Relaxed structures: AlB2P2As

Hydrostatic pressure was applied to AlB2P2As. The atoms and the lattice relaxed at each pressure.

AlB2P2As (Imm2), relaxed in HSE06 (VASP):
{"group": "Imm2", "cell": {"a": 3.413, "b": 3.437, "c": 15.223}, "sites": [["Al", "2a", 0, 0, 0.329], ["As", "2b", 0, 0.5, 0.9365], ["B", "2a", 0, 0, 0.0139], ["B", "2a", 0, 0, 0.657], ["P", "2b", 0, 0.5, 0.2285], ["P", "2b", 0, 0.5, 0.585]]}

AlB2P2As (Imm2), relaxed in r2SCAN (VASP):
{"group": "Imm2", "cell": {"a": 3.426, "b": 3.448, "c": 15.241}, "sites": [["Al", "2a", 0, 0, 0.329], ["As", "2b", 0, 0.5, 0.9361], ["B", "2a", 0, 0, 0.0138], ["B", "2a", 0, 0, 0.6572], ["P", "2b", 0, 0.5, 0.2289], ["P", "2b", 0, 0.5, 0.585]]}

AlB2P2As (Imm2), relaxed in N12 (VASP):
{"group": "Imm2", "cell": {"a": 3.386, "b": 3.409, "c": 15.117}, "sites": [["Al", "2a", 0, 0, 0.3287], ["As", "2b", 0, 0.5, 0.9363], ["B", "2a", 0, 0, 0.0141], ["B", "2a", 0, 0, 0.6572], ["P", "2b", 0, 0.5, 0.2286], ["P", "2b", 0, 0.5, 0.5851]]}

AlB2P2As (Imm2), relaxed in rSCAN (VASP):
{"group": "Imm2", "cell": {"a": 3.422, "b": 3.446, "c": 15.23}, "sites": [["Al", "2b", 0, 0.5, 0.3289], ["As", "2a", 0, 0, 0.9361], ["B", "2b", 0, 0.5, 0.0139], ["B", "2b", 0, 0.5, 0.6572], ["P", "2a", 0, 0, 0.2289], ["P", "2a", 0, 0, 0.585]]}

AlB2P2As (Imm2), at 2.5 GPa, relaxed in HSE06 (VASP):
{"group": "Imm2", "cell": {"a": 3.39, "b": 3.414, "c": 15.141}, "sites": [["Al", "2a", 0, 0, 0.329], ["As", "2b", 0, 0.5, 0.9366], ["B", "2a", 0, 0, 0.014], ["B", "2a", 0, 0, 0.6569], ["P", "2b", 0, 0.5, 0.2284], ["P", "2b", 0, 0.5, 0.5851]]}

AlB2P2As (Imm2), at 2.5 GPa, relaxed in PBEsol (VASP):
{"group": "Imm2", "cell": {"a": 3.389, "b": 3.412, "c": 15.156}, "sites": [["Al", "2a", 0, 0, 0.3288], ["As", "2b", 0, 0.5, 0.9371], ["B", "2a", 0, 0, 0.0145], ["B", "2a", 0, 0, 0.6568], ["P", "2b", 0, 0.5, 0.2277], ["P", "2b", 0, 0.5, 0.5851]]}

AlB2P2As (Imm2), at 2.5 GPa, relaxed in r2SCAN (VASP):
{"group": "Imm2", "cell": {"a": 3.402, "b": 3.426, "c": 15.157}, "sites": [["Al", "2b", 0, 0.5, 0.3289], ["As", "2a", 0, 0, 0.9362], ["B", "2b", 0, 0.5, 0.0139], ["B", "2b", 0, 0.5, 0.6571], ["P", "2a", 0, 0, 0.2288], ["P", "2a", 0, 0, 0.585]]}

AlB2P2As (Imm2), at 2.5 GPa, relaxed in N12 (VASP):
{"group": "Imm2", "cell": {"a": 3.362, "b": 3.385, "c": 15.036}, "sites": [["Al", "2b", 0, 0.5, 0.3287], ["As", "2a", 0, 0, 0.9364], ["B", "2b", 0, 0.5, 0.0142], ["B", "2b", 0, 0.5, 0.6571], ["P", "2a", 0, 0, 0.2284], ["P", "2a", 0, 0, 0.5851]]}

AlB2P2As (Imm2), at 2.5 GPa, relaxed in rSCAN (VASP):
{"group": "Imm2", "cell": {"a": 3.399, "b": 3.422, "c": 15.146}, "sites": [["Al", "2b", 0, 0.5, 0.3289], ["As", "2a", 0, 0, 0.9362], ["B", "2b", 0, 0.5, 0.014], ["B", "2b", 0, 0.5, 0.6571], ["P", "2a", 0, 0, 0.2288], ["P", "2a", 0, 0, 0.5851]]}

AlB2P2As (Imm2), at 5 GPa, relaxed in HSE06 (VASP):
{"group": "Imm2", "cell": {"a": 3.369, "b": 3.392, "c": 15.067}, "sites": [["Al", "2b", 0, 0.5, 0.3289], ["As", "2a", 0, 0, 0.9367], ["B", "2b", 0, 0.5, 0.0141], ["B", "2b", 0, 0.5, 0.6569], ["P", "2a", 0, 0, 0.2282], ["P", "2a", 0, 0, 0.5851]]}

AlB2P2As (Imm2), at 5 GPa, relaxed in PBEsol (VASP):
{"group": "Imm2", "cell": {"a": 3.366, "b": 3.391, "c": 15.077}, "sites": [["Al", "2a", 0, 0, 0.3287], ["As", "2b", 0, 0.5, 0.9372], ["B", "2a", 0, 0, 0.0146], ["B", "2a", 0, 0, 0.6567], ["P", "2b", 0, 0.5, 0.2276], ["P", "2b", 0, 0.5, 0.5852]]}

AlB2P2As (Imm2), at 5 GPa, relaxed in r2SCAN (VASP):
{"group": "Imm2", "cell": {"a": 3.381, "b": 3.403, "c": 15.081}, "sites": [["Al", "2a", 0, 0, 0.329], ["As", "2b", 0, 0.5, 0.9363], ["B", "2a", 0, 0, 0.014], ["B", "2a", 0, 0, 0.6571], ["P", "2b", 0, 0.5, 0.2286], ["P", "2b", 0, 0.5, 0.585]]}

AlB2P2As (Imm2), at 5 GPa, relaxed in N12 (VASP):
{"group": "Imm2", "cell": {"a": 3.34, "b": 3.363, "c": 14.962}, "sites": [["Al", "2a", 0, 0, 0.3287], ["As", "2b", 0, 0.5, 0.9366], ["B", "2a", 0, 0, 0.0143], ["B", "2a", 0, 0, 0.6571], ["P", "2b", 0, 0.5, 0.2282], ["P", "2b", 0, 0.5, 0.5852]]}

AlB2P2As (Imm2), at 5 GPa, relaxed in rSCAN (VASP):
{"group": "Imm2", "cell": {"a": 3.377, "b": 3.4, "c": 15.07}, "sites": [["Al", "2b", 0, 0.5, 0.3289], ["As", "2a", 0, 0, 0.9363], ["B", "2b", 0, 0.5, 0.0141], ["B", "2b", 0, 0.5, 0.6571], ["P", "2a", 0, 0, 0.2286], ["P", "2a", 0, 0, 0.5851]]}

AlB2P2As (Imm2), at 7.5 GPa, relaxed in HSE06 (VASP):
{"group": "Imm2", "cell": {"a": 3.35, "b": 3.372, "c": 14.995}, "sites": [["Al", "2a", 0, 0, 0.3289], ["As", "2b", 0, 0.5, 0.9369], ["B", "2a", 0, 0, 0.0142], ["B", "2a", 0, 0, 0.6568], ["P", "2b", 0, 0.5, 0.2281], ["P", "2b", 0, 0.5, 0.5851]]}

AlB2P2As (Imm2), at 7.5 GPa, relaxed in PBEsol (VASP):
{"group": "Imm2", "cell": {"a": 3.343, "b": 3.373, "c": 14.994}, "sites": [["Al", "2b", 0, 0.5, 0.3286], ["As", "2a", 0, 0, 0.9376], ["B", "2b", 0, 0.5, 0.0147], ["B", "2b", 0, 0.5, 0.6565], ["P", "2a", 0, 0, 0.2274], ["P", "2a", 0, 0, 0.5853]]}

AlB2P2As (Imm2), at 7.5 GPa, relaxed in r2SCAN (VASP):
{"group": "Imm2", "cell": {"a": 3.361, "b": 3.382, "c": 15.01}, "sites": [["Al", "2b", 0, 0.5, 0.3289], ["As", "2a", 0, 0, 0.9364], ["B", "2b", 0, 0.5, 0.0141], ["B", "2b", 0, 0.5, 0.657], ["P", "2a", 0, 0, 0.2285], ["P", "2a", 0, 0, 0.585]]}

AlB2P2As (Imm2), at 7.5 GPa, relaxed in N12 (VASP):
{"group": "Imm2", "cell": {"a": 3.32, "b": 3.342, "c": 14.893}, "sites": [["Al", "2b", 0, 0.5, 0.3287], ["As", "2a", 0, 0, 0.9367], ["B", "2b", 0, 0.5, 0.0144], ["B", "2b", 0, 0.5, 0.657], ["P", "2a", 0, 0, 0.228], ["P", "2a", 0, 0, 0.5852]]}

AlB2P2As (Imm2), at 7.5 GPa, relaxed in rSCAN (VASP):
{"group": "Imm2", "cell": {"a": 3.357, "b": 3.38, "c": 14.998}, "sites": [["Al", "2b", 0, 0.5, 0.3289], ["As", "2a", 0, 0, 0.9364], ["B", "2b", 0, 0.5, 0.0142], ["B", "2b", 0, 0.5, 0.657], ["P", "2a", 0, 0, 0.2285], ["P", "2a", 0, 0, 0.5851]]}
